Relaxed structures: Ga4BAs3Sb2

Films of Ga4BAs3Sb2 with (11-20) faces were cut to different thicknesses. Each has the bulk's composition, and bare surfaces. Indices refer to the conventional cell of the ordered crystal (R3m). The in-plane lattice was held at the bulk's, and all atoms relaxed.

Ga4BAs3Sb2 (R3m), relaxed in r2SCAN+SOC:
{"group": "R3m", "cell": {"a": 4.015, "c": 49.449}, "sites": [["As", "3a", 0, 0, 0.1496], ["As", "3a", 0, 0, 0.3507], ["As", "3a", 0, 0, 0.7502], ["B", "3a", 0, 0, 0.5996], ["Ga", "3a", 0, 0, 0.0007], ["Ga", "3a", 0, 0, 0.1988], ["Ga", "3a", 0, 0, 0.4003], ["Ga", "3a", 0, 0, 0.7998], ["Sb", "3a", 0, 0, 0.5533], ["Sb", "3a", 0, 0, 0.947]]}

The (11-20) surface of Ga4BAs3Sb2 (R3m), 4.0 Å film, relaxed in r2SCAN:
20
Lattice="16.6439 -0.002 0 -0.9674 6.8854 0 0 0 15.0012" pbc="T T F"
Sb 11.048 0.323 6.032
As 4.119 1.516 6.264
As 7.03 4.265 6.26
As 0.235 5.641 6.281
Sb 13.592 2.964 6.588
B 12.935 0.867 7.115
Ga 6.252 2.172 7.228
Ga 9.163 5.014 7.164
Ga 2.373 6.306 7.222
Ga 16.039 3.627 7.344
Ga 16.523 0.184 7.658
Ga 9.647 1.571 7.837
Ga 2.856 2.864 7.78
Ga 5.768 5.615 7.774
B 12.451 4.31 7.886
Sb 13.108 6.407 8.413
As 7.514 0.822 8.741
As 0.719 2.199 8.72
As 3.635 4.959 8.737
Sb 10.564 3.765 8.969

The (11-20) surface of Ga4BAs3Sb2 (R3m), 4.0 Å film, relaxed in PBEsol:
20
Lattice="16.6046 -0.0007 0 -0.9646 6.8655 0 0 0 15.0012" pbc="T T F"
Sb 11.029 0.335 6.031
As 4.112 1.509 6.245
As 7.018 4.251 6.243
As 0.238 5.619 6.262
Sb 13.559 2.94 6.601
B 12.899 0.861 7.127
Ga 6.233 2.171 7.242
Ga 9.137 5.018 7.174
Ga 2.367 6.287 7.228
Ga 16.002 3.617 7.352
Ga 16.484 0.184 7.649
Ga 9.619 1.585 7.827
Ga 2.849 2.854 7.773
Ga 5.751 5.604 7.759
B 12.416 4.294 7.874
Sb 13.077 6.373 8.4
As 0.72 2.186 8.739
As 7.5 0.819 8.758
As 3.63 4.942 8.756
Sb 10.546 3.767 8.97

The (11-20) surface of Ga4BAs3Sb2 (R3m), 4.0 Å film, relaxed in r2SCAN+SOC:
20
Lattice="16.6441 -0.0032 0 -0.9679 6.8891 0 0 0 15.0012" pbc="T T F"
Sb 11.048 0.321 6.034
As 4.118 1.517 6.265
As 7.03 4.266 6.261
As 0.234 5.645 6.282
Sb 13.592 2.964 6.591
B 12.935 0.867 7.116
Ga 6.251 2.173 7.228
Ga 9.163 5.016 7.165
Ga 2.372 6.31 7.222
Ga 16.039 3.628 7.344
Ga 16.523 0.184 7.657
Ga 9.647 1.571 7.836
Ga 2.856 2.865 7.78
Ga 5.768 5.618 7.773
B 12.451 4.312 7.886
Sb 13.108 6.408 8.41
As 7.514 0.821 8.74
As 0.718 2.2 8.719
As 3.634 4.961 8.736
Sb 10.564 3.766 8.967

The (11-20) surface of Ga4BAs3Sb2 (R3m), 6.0 Å film, relaxed in r2SCAN:
30
Lattice="16.6439 -0.002 0 -0.9674 6.8854 0 0 0 17.0024" pbc="T T F"
Sb 11.009 0.462 6.051
As 3.958 1.703 6.279
As 6.798 4.485 6.258
As 0.003 5.87 6.274
Sb 13.48 3.027 6.48
Ga 9.129 4.971 6.703
Ga 6.263 2.195 6.866
Ga 16.042 3.604 6.911
Ga 2.314 6.331 6.871
B 13.009 0.84 7.004
As 7.545 0.858 8.501
Ga 10.027 1.143 8.501
As 0.705 2.262 8.501
Ga 3.173 2.55 8.501
Sb 10.532 3.701 8.501
B 12.783 4.056 8.501
As 3.581 5.005 8.501
Ga 6.053 5.307 8.501
Sb 13.137 6.399 8.501
Ga -0.801 6.717 8.501
B 13.009 0.84 9.999
Ga 6.263 2.195 10.136
Ga 16.042 3.604 10.091
Ga 2.314 6.331 10.131
Ga 9.129 4.971 10.299
Sb 13.48 3.027 10.522
As 3.958 1.703 10.724
As 6.798 4.485 10.744
As 0.003 5.87 10.728
Sb 11.009 0.462 10.952

The (11-20) surface of Ga4BAs3Sb2 (R3m), 6.0 Å film, relaxed in PBEsol:
30
Lattice="16.6046 -0.0007 0 -0.9646 6.8655 0 0 0 17.0024" pbc="T T F"
Sb 11.009 0.47 6.048
As 3.949 1.701 6.276
As 6.774 4.477 6.252
As -0.018 5.869 6.266
Sb 13.413 3.013 6.502
Ga 9.108 4.966 6.71
Ga 6.259 2.184 6.884
Ga 15.977 3.605 6.927
Ga 2.295 6.313 6.886
B 12.975 0.839 7.047
As 7.559 0.842 8.501
Ga 10.054 1.117 8.501
As 0.703 2.262 8.501
Ga 3.183 2.526 8.501
Sb 10.516 3.691 8.501
B 12.758 4.057 8.501
As 3.578 4.985 8.501
Ga 6.055 5.27 8.501
Sb 13.108 6.37 8.501
Ga -0.791 6.695 8.501
B 12.975 0.839 9.956
Ga 6.259 2.184 10.118
Ga 15.977 3.605 10.076
Ga 2.295 6.313 10.116
Ga 9.108 4.966 10.292
Sb 13.413 3.013 10.5
As 3.949 1.701 10.726
As -0.018 5.869 10.736
As 6.774 4.477 10.751
Sb 11.009 0.47 10.954

The (11-20) surface of Ga4BAs3Sb2 (R3m), 6.0 Å film, relaxed in r2SCAN+SOC:
30
Lattice="16.6441 -0.0032 0 -0.9679 6.8891 0 0 0 17.0024" pbc="T T F"
Sb 11.01 0.46 6.053
As 3.957 1.703 6.28
As 6.798 4.485 6.259
As 0.004 5.873 6.275
Sb 13.481 3.027 6.481
Ga 9.129 4.973 6.703
Ga 6.262 2.195 6.865
Ga 16.044 3.605 6.91
Ga 2.315 6.334 6.87
B 13.008 0.841 7.007
As 7.542 0.858 8.501
Ga 10.023 1.144 8.501
As 0.703 2.264 8.501
Ga 3.171 2.552 8.501
Sb 10.533 3.703 8.501
B 12.784 4.058 8.501
As 3.58 5.008 8.501
Ga 6.052 5.309 8.501
Sb 13.137 6.402 8.501
Ga -0.8 6.722 8.501
B 13.008 0.841 9.995
Ga 6.262 2.195 10.138
Ga 16.044 3.605 10.093
Ga 2.315 6.334 10.132
Ga 9.129 4.973 10.299
Sb 13.481 3.027 10.521
As 3.957 1.703 10.723
As 6.798 4.485 10.743
As 0.004 5.873 10.728
Sb 11.01 0.46 10.949

The (11-20) surface of Ga4BAs3Sb2 (R3m), 8.0 Å film, relaxed in r2SCAN:
40
Lattice="16.6439 -0.002 0 -0.9674 6.8854 0 0 0 19.0036" pbc="T T F"
Sb 11.074 0.446 5.915
As 3.897 1.722 6.25
As 6.818 4.496 6.23
As 0.034 5.843 6.262
Sb 13.463 3.039 6.604
Ga 9.133 5.043 6.753
Ga 6.164 2.259 6.935
B 12.981 0.836 7.05
Ga 2.302 6.373 6.971
Ga 16.004 3.653 7.065
Ga 9.882 1.23 8.204
Ga 3.081 2.631 8.398
Ga 6.028 5.391 8.387
Ga -0.857 6.768 8.375
As 7.451 0.931 8.5
Sb 13.109 6.439 8.544
As 0.643 2.287 8.577
Sb 10.465 3.74 8.572
B 12.708 4.103 8.574
As 3.579 5.047 8.551
Sb 10.949 0.298 10.431
B 13.192 0.66 10.43
As 0.159 5.73 10.426
As 4.063 1.604 10.453
Sb 13.593 2.997 10.459
As 6.967 4.374 10.503
Ga 6.512 1.948 10.617
Ga -0.373 3.325 10.628
Ga 2.598 6.073 10.606
Ga 9.398 4.673 10.8
Ga 16.487 0.21 11.938
Ga 2.786 2.93 12.032
B 12.497 4.279 11.954
Ga 5.68 5.702 12.069
Ga 9.616 1.6 12.251
Sb 12.979 6.481 12.4
As 0.518 2.4 12.742
As 7.302 1.054 12.774
As 3.414 5.165 12.754
Sb 10.59 3.889 13.089

The (11-20) surface of Ga4BAs3Sb2 (R3m), 8.0 Å film, relaxed in PBEsol:
40
Lattice="16.6046 -0.0007 0 -0.9646 6.8655 0 0 0 19.0036" pbc="T T F"
Sb 11.082 0.448 5.901
As 3.879 1.723 6.24
As 6.805 4.496 6.224
As 0.025 5.833 6.255
Sb 13.403 3.017 6.642
Ga 9.118 5.045 6.777
Ga 6.141 2.265 6.955
Ga 2.289 6.36 6.996
B 12.949 0.825 7.079
Ga 15.944 3.656 7.094
Ga 9.874 1.221 8.174
Ga 3.077 2.616 8.396
Ga 6.03 5.371 8.39
Ga -0.858 6.738 8.378
As 7.443 0.93 8.503
As 0.639 2.274 8.583
Sb 10.444 3.729 8.596
B 12.675 4.095 8.594
As 3.58 5.029 8.563
Sb 13.075 6.41 8.555
Sb 10.927 0.297 10.408
B 13.158 0.663 10.41
As 4.062 1.596 10.441
Sb 13.557 2.977 10.448
As 0.157 5.707 10.42
As 6.961 4.363 10.5
Ga 6.512 1.938 10.614
Ga -0.376 3.305 10.626
Ga 2.595 6.049 10.608
Ga 9.391 4.654 10.829
Ga 16.427 0.223 11.91
B 12.467 4.258 11.924
Ga 2.772 2.927 12.008
Ga 5.659 5.698 12.049
Ga 9.6 1.612 12.226
Sb 12.921 6.45 12.362
As 0.507 2.4 12.749
As 7.287 1.063 12.779
As 3.397 5.156 12.763
Sb 10.6 3.88 13.103

The (11-20) surface of Ga4BAs3Sb2 (R3m), 8.0 Å film, relaxed in r2SCAN+SOC:
40
Lattice="16.6441 -0.0032 0 -0.9679 6.8891 0 0 0 19.0036" pbc="T T F"
Sb 11.074 0.445 5.917
As 6.818 4.498 6.231
As 3.898 1.722 6.251
As 0.033 5.847 6.264
Sb 13.464 3.038 6.605
Ga 9.132 5.045 6.754
Ga 6.164 2.26 6.936
Ga 2.302 6.377 6.972
B 12.981 0.836 7.051
Ga 16.004 3.654 7.065
Ga 9.882 1.23 8.206
Ga 3.081 2.632 8.398
Ga 6.027 5.394 8.387
Ga -0.858 6.772 8.376
As 7.451 0.931 8.501
Sb 13.109 6.441 8.544
As 0.642 2.289 8.577
Sb 10.465 3.741 8.571
B 12.708 4.104 8.573
As 3.579 5.049 8.551
Sb 10.949 0.297 10.432
B 13.192 0.66 10.43
As 0.158 5.733 10.427
As 4.063 1.605 10.453
Sb 13.593 2.997 10.459
As 6.967 4.376 10.503
Ga 6.511 1.949 10.616
Ga -0.374 3.328 10.627
Ga 2.597 6.077 10.605
Ga 9.398 4.675 10.798
Ga 16.488 0.21 11.938
Ga 2.786 2.932 12.031
B 12.497 4.28 11.953
Ga 5.68 5.704 12.068
Ga 9.616 1.6 12.25
Sb 12.98 6.483 12.399
As 0.517 2.402 12.74
As 7.302 1.053 12.772
As 3.414 5.167 12.752
Sb 10.59 3.89 13.086
